Relaxed structures: SbTe

In SbTe, one Sb atom in 24 (site 2 of 3) was replaced by P or Fe. All runs used one cell of 48 atoms, in which the atoms and the lattice relaxed.

SbTe (P-3m1), relaxed in r2SCAN+rVV10 (our DFT code):
{"group": "P-3m1", "cell": {"a": 4.301, "c": 24.246}, "sites": [["Sb", "2c", 0, 0, 0.1298], ["Sb", "2d", "1/3", "2/3", 0.2921], ["Sb", "2d", "1/3", "2/3", 0.5315], ["Te", "2c", 0, 0, 0.3622], ["Te", "2d", "1/3", "2/3", 0.0604], ["Te", "2d", "1/3", "2/3", 0.7886]]}

SbTe (P-3m1), relaxed in vdW-DF3-opt1 (Quantum ESPRESSO):
{"group": "P-3m1", "cell": {"a": 4.326, "c": 23.522}, "sites": [["Sb", "2c", 0, 0, 0.1266], ["Sb", "2d", "1/3", "2/3", 0.2932], ["Sb", "2d", "1/3", "2/3", 0.5329], ["Te", "2c", 0, 0, 0.3658], ["Te", "2d", "1/3", "2/3", 0.0543], ["Te", "2d", "1/3", "2/3", 0.7898]]}

P substituting for Sb (site 2 of 3) in SbTe (P-3m1), 1 in 24, relaxed in r2SCAN+rVV10 (our DFT code):
{"group": "P3m1", "cell": {"a": 8.572, "c": 24.245}, "sites": [["P", "1a", 0, 0, 0.3135], ["Sb", "1a", 0, 0, 0.5312], ["Sb", "1b", "1/3", "2/3", 0.4641], ["Sb", "1b", "1/3", "2/3", 0.7075], ["Sb", "1c", "2/3", "1/3", 0.1418], ["Sb", "1c", "2/3", "1/3", 0.8701], ["Sb", "3d", 0.0021, 0.501, 0.5288], ["Sb", "3d", 0.167, 0.3341, 0.8703], ["Sb", "3d", 0.1686, 0.3372, 0.1272], ["Sb", "3d", 0.3319, 0.1659, 0.4669], ["Sb", "3d", 0.3331, 0.1665, 0.7073], ["Sb", "3d", 0.5032, 0.0064, 0.2886], ["Te", "1a", 0, 0, 0.0588], ["Te", "1a", 0, 0, 0.7884], ["Te", "1b", "1/3", "2/3", 0.2098], ["Te", "1b", "1/3", "2/3", 0.9402], ["Te", "1c", "2/3", "1/3", 0.3606], ["Te", "1c", "2/3", "1/3", 0.6368], ["Te", "3d", 0.1569, 0.3139, 0.3616], ["Te", "3d", 0.1669, 0.3338, 0.6371], ["Te", "3d", 0.3266, 0.1633, 0.2144], ["Te", "3d", 0.3336, 0.1668, 0.94], ["Te", "3d", 0.5001, 0.0003, 0.7884], ["Te", "3d", 0.5025, 0.0049, 0.0617]]}

P substituting for Sb (site 2 of 3) in SbTe (P-3m1), 1 in 24, relaxed in rVV10 (our DFT code):
{"group": "P3m1", "cell": {"a": 8.784, "c": 24.172}, "sites": [["P", "1a", 0, 0, 0.3113], ["Sb", "1a", 0, 0, 0.5322], ["Sb", "1b", "1/3", "2/3", 0.464], ["Sb", "1b", "1/3", "2/3", 0.7072], ["Sb", "1c", "2/3", "1/3", 0.1382], ["Sb", "1c", "2/3", "1/3", 0.8734], ["Sb", "3d", 0.0021, 0.5011, 0.5299], ["Sb", "3d", 0.1672, 0.3344, 0.8738], ["Sb", "3d", 0.1683, 0.3367, 0.1242], ["Sb", "3d", 0.3322, 0.1661, 0.4669], ["Sb", "3d", 0.3331, 0.1665, 0.7072], ["Sb", "3d", 0.5028, 0.0057, 0.289], ["Te", "1a", 0, 0, 0.0545], ["Te", "1a", 0, 0, 0.7899], ["Te", "1b", "1/3", "2/3", 0.2088], ["Te", "1b", "1/3", "2/3", 0.9447], ["Te", "1c", "2/3", "1/3", 0.362], ["Te", "1c", "2/3", "1/3", 0.6357], ["Te", "3d", 0.1564, 0.3129, 0.3617], ["Te", "3d", 0.1669, 0.3338, 0.6359], ["Te", "3d", 0.3272, 0.1636, 0.2127], ["Te", "3d", 0.3337, 0.1669, 0.9445], ["Te", "3d", 0.5001, 0.0003, 0.7899], ["Te", "3d", 0.5023, 0.0046, 0.0571]]}

P substituting for Sb (site 2 of 3) in SbTe (P-3m1), 1 in 24, relaxed in vdW-DF3-opt1 (Quantum ESPRESSO):
{"group": "P3m1", "cell": {"a": 8.62, "c": 23.485}, "sites": [["P", "1a", 0, 0, 0.3074], ["Sb", "1a", 0, 0, 0.5327], ["Sb", "1b", "1/3", "2/3", 0.4622], ["Sb", "1b", "1/3", "2/3", 0.7062], ["Sb", "1c", "2/3", "1/3", 0.1371], ["Sb", "1c", "2/3", "1/3", 0.8734], ["Sb", "3d", 0.0023, 0.5011, 0.5302], ["Sb", "3d", 0.1671, 0.3343, 0.8738], ["Sb", "3d", 0.1674, 0.3348, 0.1259], ["Sb", "3d", 0.332, 0.166, 0.4655], ["Sb", "3d", 0.3331, 0.1666, 0.7062], ["Sb", "3d", 0.5022, 0.0044, 0.2906], ["Te", "1a", 0, 0, 0.0537], ["Te", "1a", 0, 0, 0.7896], ["Te", "1b", "1/3", "2/3", 0.2097], ["Te", "1b", "1/3", "2/3", 0.9468], ["Te", "1c", "2/3", "1/3", 0.365], ["Te", "1c", "2/3", "1/3", 0.6329], ["Te", "3d", 0.1568, 0.3136, 0.3631], ["Te", "3d", 0.1669, 0.3337, 0.6331], ["Te", "3d", 0.3228, 0.1614, 0.2139], ["Te", "3d", 0.3337, 0.1669, 0.9463], ["Te", "3d", 0.5001, 0.0002, 0.7894], ["Te", "3d", 0.5028, 0.0056, 0.0564]]}

Fe substituting for Sb (site 2 of 3) in SbTe (P-3m1), 1 in 24, spin-polarized, relaxed in r2SCAN+rVV10 (our DFT code):
{"group": "P3m1", "cell": {"a": 8.549, "c": 24.129}, "sites": [["Fe", "1a", 0, 0, 0.2885], ["Sb", "1a", 0, 0, 0.5293], ["Sb", "1b", "1/3", "2/3", 0.4632], ["Sb", "1b", "1/3", "2/3", 0.7064], ["Sb", "1c", "2/3", "1/3", 0.1345], ["Sb", "1c", "2/3", "1/3", 0.8709], ["Sb", "3d", 0.0021, 0.501, 0.2939], ["Sb", "3d", 0.0026, 0.5013, 0.5279], ["Sb", "3d", 0.165, 0.3299, 0.1328], ["Sb", "3d", 0.1666, 0.3332, 0.8718], ["Sb", "3d", 0.3317, 0.1659, 0.4652], ["Sb", "3d", 0.3338, 0.1669, 0.7072], ["Te", "1a", 0, 0, 0.0603], ["Te", "1a", 0, 0, 0.7892], ["Te", "1b", "1/3", "2/3", 0.2121], ["Te", "1b", "1/3", "2/3", 0.9425], ["Te", "1c", "2/3", "1/3", 0.3639], ["Te", "1c", "2/3", "1/3", 0.6364], ["Te", "3d", 0.0003, 0.5002, 0.7888], ["Te", "3d", 0.155, 0.31, 0.3561], ["Te", "3d", 0.1667, 0.3335, 0.636], ["Te", "3d", 0.3142, 0.1571, 0.2163], ["Te", "3d", 0.334, 0.167, 0.9419], ["Te", "3d", 0.5022, 0.0044, 0.063]]}

Fe substituting for Sb (site 2 of 3) in SbTe (P-3m1), 1 in 24, spin-polarized, relaxed in rVV10 (our DFT code):
{"group": "P3m1", "cell": {"a": 8.755, "c": 24.103}, "sites": [["Fe", "1a", 0, 0, 0.2881], ["Sb", "1a", 0, 0, 0.5303], ["Sb", "1b", "1/3", "2/3", 0.462], ["Sb", "1b", "1/3", "2/3", 0.7066], ["Sb", "1c", "2/3", "1/3", 0.1318], ["Sb", "1c", "2/3", "1/3", 0.8744], ["Sb", "3d", 0.0017, 0.5009, 0.2939], ["Sb", "3d", 0.0038, 0.5019, 0.5283], ["Sb", "3d", 0.1651, 0.3303, 0.1298], ["Sb", "3d", 0.1667, 0.3333, 0.8748], ["Sb", "3d", 0.3313, 0.1656, 0.4651], ["Sb", "3d", 0.3339, 0.167, 0.7069], ["Te", "1a", 0, 0, 0.0563], ["Te", "1a", 0, 0, 0.7906], ["Te", "1b", "1/3", "2/3", 0.2104], ["Te", "1b", "1/3", "2/3", 0.9467], ["Te", "1c", "2/3", "1/3", 0.3642], ["Te", "1c", "2/3", "1/3", 0.6351], ["Te", "3d", 0.0001, 0.5001, 0.7903], ["Te", "3d", 0.1525, 0.3049, 0.356], ["Te", "3d", 0.167, 0.3339, 0.635], ["Te", "3d", 0.3104, 0.1552, 0.2159], ["Te", "3d", 0.334, 0.167, 0.9461], ["Te", "3d", 0.5024, 0.0047, 0.059]]}
